Relaxed structures: GdPt2Si2

The amount of Co in GdPt2Si2 was varied, by putting it in place of one Pt atom (5-fold site) in cells of 20 and 10 atoms. In each cell the atoms and the lattice relaxed.

GdPt2Si2 (P4/nmm), spin-polarized, relaxed in r2SCAN:
{"group": "P4/nmm", "origin": 2, "cell": {"a": 4.202, "c": 9.816}, "sites": [["Gd", "2c", 0.25, 0.25, 0.7449], ["Pt", "2a", 0.25, 0.75, 0], ["Pt", "2c", 0.25, 0.25, 0.377], ["Si", "2b", 0.25, 0.75, 0.5], ["Si", "2c", 0.25, 0.25, 0.1327]]}

Co substituting for Pt (5-fold site) in GdPt2Si2 (P4/nmm), 12.5% Co, spin-polarized, relaxed in PBEsol:
{"group": "I4mm", "cell": {"a": 5.823, "c": 19.577}, "sites": [["Co", "2a", 0, 0, 0.0635], ["Gd", "2a", 0, 0, 0.3807], ["Gd", "2a", 0, 0, 0.8763], ["Gd", "4b", 0, 0.5, 0.1207], ["Pt", "2a", 0, 0, 0.5576], ["Pt", "4b", 0, 0.5, 0.4387], ["Pt", "8c", 0.2491, 0.2491, 0.2489], ["Si", "2a", 0, 0, 0.176], ["Si", "2a", 0, 0, 0.6801], ["Si", "4b", 0, 0.5, 0.3176], ["Si", "8c", 0.2314, 0.2314, 0.0041]]}

Co substituting for Pt (5-fold site) in GdPt2Si2 (P4/nmm), 12.5% Co, spin-polarized, relaxed in r2SCAN:
{"group": "I4mm", "cell": {"a": 5.865, "c": 19.628}, "sites": [["Co", "2a", 0, 0, 0.0635], ["Gd", "2a", 0, 0, 0.3809], ["Gd", "2a", 0, 0, 0.8761], ["Gd", "4b", 0, 0.5, 0.1206], ["Pt", "2a", 0, 0, 0.5574], ["Pt", "4b", 0, 0.5, 0.4389], ["Pt", "8c", 0.249, 0.249, 0.2489], ["Si", "2a", 0, 0, 0.1764], ["Si", "2a", 0, 0, 0.6808], ["Si", "4b", 0, 0.5, 0.3171], ["Si", "8c", 0.2303, 0.2303, 0.004]]}

Co substituting for Pt (5-fold site) in GdPt2Si2 (P4/nmm), 25% Co, spin-polarized, relaxed in PBEsol:
10
Lattice="4.0597 0 0 0 4.0597 0 0 0 9.8233" pbc="T T T"
Si 0 2.03 1.338
Gd 2.03 0 2.547
Pt 0 2.03 3.703
Si 0 0 5.058
Si 2.03 2.03 5.058
Co 2.03 0 6.094
Gd 0 2.03 7.263
Si 2.03 0 8.312
Pt 0 0 9.784
Pt 2.03 2.03 9.784

Co substituting for Pt (5-fold site) in GdPt2Si2 (P4/nmm), 25% Co, spin-polarized, relaxed in r2SCAN:
10
Lattice="4.0919 0 0 0 4.0919 0 0 0 9.8437" pbc="T T T"
Si 0 2.046 1.331
Gd 2.046 0 2.555
Pt 0 2.046 3.711
Si 0 0 5.064
Si 2.046 2.046 5.064
Co 2.046 0 6.106
Gd 0 2.046 7.279
Si 2.046 0 8.338
Pt 0 0 9.807
Pt 2.046 2.046 9.807
